Relaxed structures: AgCu2Al3

Films of AgCu2Al3 with (110) faces were cut to different thicknesses. Each has the bulk's composition, and bare surfaces. Indices refer to the conventional cell of the ordered crystal (P2/m). The in-plane lattice was held at the bulk's, and all atoms relaxed.

The (110) surface of AgCu2Al3 (P2/m), 4.8 Å film, relaxed in r2SCAN (VASP):
12
Lattice="6.7552 0.0252 0 -0.0095 5.3037 0 0 0 16.8589" pbc="T T F"
Ag 2.832 3.286 6.958
Al 2.846 0.632 7.304
Al 0.532 2.371 7.327
Al 5.12 4.225 7.349
Cu 5.072 1.543 7.36
Cu 0.586 5.077 7.376
Al 6.235 0.644 9.532
Cu 1.694 1.472 9.499
Cu 6.171 3.242 9.483
Al 1.636 4.093 9.509
Al 3.921 2.383 9.555
Ag 3.925 5.033 9.901

The (110) surface of AgCu2Al3 (P2/m), 4.8 Å film, relaxed in PBEsol (VASP):
12
Lattice="6.7573 0.0117 0 -0.02 5.2883 0 0 0 16.8589" pbc="T T F"
Ag 2.825 3.265 7.004
Al 2.846 0.619 7.27
Al 0.528 2.347 7.317
Al 5.113 4.225 7.302
Cu 5.054 1.558 7.374
Cu 0.591 5.032 7.416
Cu 6.151 3.249 9.443
Al 6.234 0.646 9.542
Cu 1.708 1.434 9.485
Al 3.917 2.373 9.589
Al 1.629 4.056 9.556
Ag 3.917 5.016 9.855

The (110) surface of AgCu2Al3 (P2/m), 7.1 Å film, relaxed in r2SCAN (VASP):
18
Lattice="6.7552 0.0252 0 -0.0095 5.3037 0 0 0 19.2406" pbc="T T F"
Ag 2.458 3.497 6.939
Al 2.451 0.833 7.147
Al 4.788 4.61 7.109
Cu 4.581 1.999 7.372
Al 0.232 2.315 7.504
Cu 0.397 4.951 7.75
Al 5.661 0.809 9.35
Cu 5.542 3.448 9.345
Al 3.386 2.255 9.62
Ag 3.381 4.907 9.62
Cu 1.229 1.062 9.896
Al 1.111 3.701 9.891
Cu 6.365 4.863 11.491
Al 6.54 2.195 11.737
Cu 2.191 2.511 11.869
Al 4.321 3.677 12.093
Al 1.975 5.203 12.131
Ag 4.313 1.013 12.302

The (110) surface of AgCu2Al3 (P2/m), 7.1 Å film, relaxed in PBEsol (VASP):
18
Lattice="6.7573 0.0117 0 -0.02 5.2883 0 0 0 19.2406" pbc="T T F"
Ag 2.439 3.485 7.011
Al 4.77 4.605 7.099
Al 2.433 0.825 7.16
Cu 4.56 1.995 7.374
Al 0.197 2.309 7.467
Cu 0.369 4.933 7.76
Cu 5.534 3.443 9.34
Al 5.659 0.809 9.366
Al 3.383 2.242 9.62
Ag 3.373 4.886 9.62
Cu 1.231 1.041 9.9
Al 1.106 3.675 9.874
Cu 6.376 4.838 11.48
Al 6.568 2.175 11.773
Cu 2.205 2.488 11.866
Al 4.332 3.659 12.08
Al 1.976 5.167 12.142
Ag 4.326 0.998 12.229

The (110) surface of AgCu2Al3 (P2/m), 9.5 Å film, relaxed in r2SCAN (VASP):
24
Lattice="6.7552 0.0252 0 -0.0095 5.3037 0 0 0 21.6223" pbc="T T F"
Ag 2.061 3.54 6.988
Al 2.048 0.887 7.201
Al 4.419 4.609 7.162
Cu 4.194 2.007 7.437
Al 6.574 2.41 7.595
Cu 0.008 5.01 7.834
Al 5.233 0.83 9.424
Cu 5.112 3.504 9.463
Al 2.924 2.312 9.621
Ag 2.929 4.958 9.595
Cu 0.806 1.117 9.997
Al 0.706 3.738 9.953
Cu 5.971 4.888 11.625
Al 6.071 2.267 11.669
Ag 3.849 1.047 12.028
Al 3.853 3.693 12.001
Cu 1.665 2.501 12.159
Al 1.544 5.175 12.198
Cu 0.014 0.97 13.788
Al 0.204 3.595 14.028
Cu 2.584 3.998 14.186
Al 4.729 5.118 14.421
Al 2.358 1.396 14.46
Ag 4.716 2.464 14.634

The (110) surface of AgCu2Al3 (P2/m), 9.5 Å film, relaxed in PBEsol (VASP):
24
Lattice="6.7573 0.0117 0 -0.02 5.2883 0 0 0 21.6223" pbc="T T F"
Ag 2.015 3.519 7.057
Al 4.372 4.591 7.148
Al 2.006 0.87 7.221
Cu 4.148 1.991 7.436
Al 6.517 2.383 7.556
Cu 6.705 5.001 7.83
Al 5.218 0.822 9.44
Cu 5.089 3.487 9.462
Al 2.907 2.3 9.634
Ag 2.909 4.941 9.604
Al 0.68 3.727 9.927
Cu 0.79 1.106 9.987
Cu 5.977 4.868 11.635
Al 6.087 2.247 11.695
Ag 3.858 1.033 12.018
Al 3.861 3.675 11.988
Cu 1.679 2.487 12.16
Al 1.55 5.153 12.183
Cu 0.062 0.973 13.792
Al 0.251 3.591 14.067
Cu 2.62 3.983 14.186
Al 4.762 5.104 14.402
Al 2.396 1.384 14.474
Ag 4.753 2.455 14.566
